Relaxed structures: NbWCr2

In NbWCr2, every Cr atom was replaced by Mn or Mo. Each began in the structure of NbWCr2, and the atoms and the lattice relaxed within its symmetry.

NbWCr2 (Fm-3m), relaxed in PBEsol (GPAW):
{"group": "Fm-3m", "cell": {"a": 6.051}, "sites": [["Cr", "8c", 0.25, 0.25, 0.25], ["Nb", "4a", 0, 0, 0], ["W", "4b", 0, 0, 0.5]]}

NbWCr2 (Fm-3m), relaxed in optB86b-vdW (VASP):
{"group": "Fm-3m", "cell": {"a": 6.081}, "sites": [["Cr", "8c", 0.25, 0.25, 0.25], ["Nb", "4a", 0, 0, 0], ["W", "4b", 0, 0, 0.5]]}

NbWCr2 (Fm-3m), relaxed in mBEEF (VASP):
{"group": "Fm-3m", "cell": {"a": 6.037}, "sites": [["Cr", "8c", 0.25, 0.25, 0.25], ["Nb", "4a", 0, 0, 0], ["W", "4b", 0, 0, 0.5]]}

NbWCr2 (Fm-3m), relaxed in revTPSS (VASP):
{"group": "Fm-3m", "cell": {"a": 6.062}, "sites": [["Cr", "8c", 0.25, 0.25, 0.25], ["Nb", "4a", 0, 0, 0], ["W", "4b", 0, 0, 0.5]]}

NbWMn2 (Fm-3m), relaxed in PBEsol (GPAW):
{"group": "Fm-3m", "cell": {"a": 5.993}, "sites": [["Mn", "8c", 0.25, 0.25, 0.25], ["Nb", "4a", 0, 0, 0], ["W", "4b", 0, 0, 0.5]]}

NbWMn2 (Fm-3m), relaxed in optB86b-vdW (VASP):
{"group": "Fm-3m", "cell": {"a": 6.021}, "sites": [["Mn", "8c", 0.25, 0.25, 0.25], ["Nb", "4a", 0, 0, 0], ["W", "4b", 0, 0, 0.5]]}

NbWMn2 (Fm-3m), relaxed in mBEEF (VASP):
{"group": "Fm-3m", "cell": {"a": 5.992}, "sites": [["Mn", "8c", 0.25, 0.25, 0.25], ["Nb", "4a", 0, 0, 0], ["W", "4b", 0, 0, 0.5]]}

NbWMn2 (Fm-3m), relaxed in revTPSS (VASP):
{"group": "Fm-3m", "cell": {"a": 5.996}, "sites": [["Mn", "8c", 0.25, 0.25, 0.25], ["Nb", "4a", 0, 0, 0], ["W", "4b", 0, 0, 0.5]]}

NbWMo2 (Fm-3m), relaxed in r2SCAN (our DFT code):
{"group": "Fm-3m", "cell": {"a": 6.372}, "sites": [["Mo", "8c", 0.25, 0.25, 0.25], ["Nb", "4a", 0, 0, 0], ["W", "4b", 0, 0, 0.5]]}

NbWMo2 (Fm-3m), relaxed in optB86b-vdW (VASP):
{"group": "Fm-3m", "cell": {"a": 6.367}, "sites": [["Mo", "8c", 0.25, 0.25, 0.25], ["Nb", "4a", 0, 0, 0], ["W", "4b", 0, 0, 0.5]]}

NbWMo2 (Fm-3m), relaxed in mBEEF (VASP):
{"group": "Fm-3m", "cell": {"a": 6.327}, "sites": [["Mo", "8c", 0.25, 0.25, 0.25], ["Nb", "4a", 0, 0, 0], ["W", "4b", 0, 0, 0.5]]}

NbWMo2 (Fm-3m), relaxed in revTPSS (VASP):
{"group": "Fm-3m", "cell": {"a": 6.354}, "sites": [["Mo", "8c", 0.25, 0.25, 0.25], ["Nb", "4a", 0, 0, 0], ["W", "4b", 0, 0, 0.5]]}

NbWMo2 (Fm-3m), held on the lattice of NbWCr2, relaxed in r2SCAN (our DFT code):
{"group": "Fm-3m", "cell": {"a": 6.089}, "sites": [["Mo", "8c", 0.25, 0.25, 0.25], ["Nb", "4a", 0, 0, 0], ["W", "4b", 0, 0, 0.5]]}

NbWMo2 (Fm-3m), held on the lattice of NbWCr2, relaxed in PBEsol (GPAW):
{"group": "Fm-3m", "cell": {"a": 6.051}, "sites": [["Mo", "8c", 0.25, 0.25, 0.25], ["Nb", "4a", 0, 0, 0], ["W", "4b", 0, 0, 0.5]]}

NbWMo2 (Fm-3m), held on the lattice of NbWCr2, relaxed in optB86b-vdW (VASP):
{"group": "Fm-3m", "cell": {"a": 6.081}, "sites": [["Mo", "8c", 0.25, 0.25, 0.25], ["Nb", "4a", 0, 0, 0], ["W", "4b", 0, 0, 0.5]]}

NbWMo2 (Fm-3m), held on the lattice of NbWCr2, relaxed in mBEEF (VASP):
{"group": "Fm-3m", "cell": {"a": 6.037}, "sites": [["Mo", "8c", 0.25, 0.25, 0.25], ["Nb", "4a", 0, 0, 0], ["W", "4b", 0, 0, 0.5]]}

NbWMo2 (Fm-3m), held on the lattice of NbWCr2, relaxed in revTPSS (VASP):
{"group": "Fm-3m", "cell": {"a": 6.063}, "sites": [["Mo", "8c", 0.25, 0.25, 0.25], ["Nb", "4a", 0, 0, 0], ["W", "4b", 0, 0, 0.5]]}
